LaPd2Rh2Hg (Imm2)

This crystal was modelled from LaPd4Zn (Cmmm; itself a constructed crystal) by relaxing it anew from a structure of space group F-43m, then replacing Zn by Hg, then replacing 50% of the Pd by Rh in an ordered pattern.

Method
The geometry is from r2SCAN (VASP, 450 eV cutoff) under symmetry constraints. Single-point runs followed with the hybrid HSE06 (VASP) and PBEsol+SOC (VASP). Values from PBEsol (Quantum ESPRESSO) follow a separate relaxation.

Computing times, on virtual CPUs of a shared Intel Xeon server
Method | k-points | One run
r2SCAN (VASP) | 8×8×8 | not given
r2SCAN (GPAW) | 8×8×8 | 4 min on 8 CPUs
PBEsol (Quantum ESPRESSO) | 8×8×8 | not given
PBEsol+SOC (VASP) | 8×8×8 | not given
revTPSS (VASP) | 8×8×8 | not given
HSE06 (VASP) | 6×6×6 | not given
HSEsol (VASP) | 6×6×6 | not given
One run is the wall time to compute the 6-atom cell from scratch, at fixed geometry with those k-points, plus any analysis of its bands, orbitals and charges, which differs between methods. HSE06 (VASP) takes its exact exchange from every second k-point along each axis. HSEsol (VASP) takes its exact exchange from every second k-point along each axis.

HSE06 tends to make a metal's bands too wide and its moments too large, so a GGA is often nearer to measurement. The density of states is a broadened average over interpolated bands, and can be 20% or more from the value at the Fermi level itself.

Structure
data_LaPd2Rh2Hg
_symmetry_space_group_name_H-M 'Imm2'
_symmetry_Int_Tables_number 44
_cell_length_a 5.303
_cell_length_b 5.38
_cell_length_c 7.711
_cell_angle_alpha 90
_cell_angle_beta 90
_cell_angle_gamma 90
loop_
_atom_site_label
_atom_site_fract_x
_atom_site_fract_y
_atom_site_fract_z
Hg1 0 0.5 0.2462
Pd1 0 0.2481 0.626
Rh1 0.2474 0 0.3759
La1 0 0 0.0001

Properties
Property | Method and value
Formation energy (eV/atom) | r2SCAN gives −0.462, PBEsol gives −0.420
Volume per atom (Å³) | r2SCAN gives 18.33, PBEsol gives 17.79
Density of states within 0.4 eV of E_F (states/eV per atom) | r2SCAN gives 0.92, HSE06 gives 0.47, PBEsol gives 0.97, PBEsol+SOC gives 1.00

It has no band gap in r2SCAN, and the states at the Fermi level are mainly Rh d and Pd d. It has none in HSE06 or HSEsol either.

Stability
At 0 K, the machine-learned potential MACE-MPA-0 finds no imaginary vibration in a supercell of 48 atoms. Its r2SCAN energy of mixing from LaPd4Hg and LaRh4Hg in the F-43m structure is +37 meV/atom.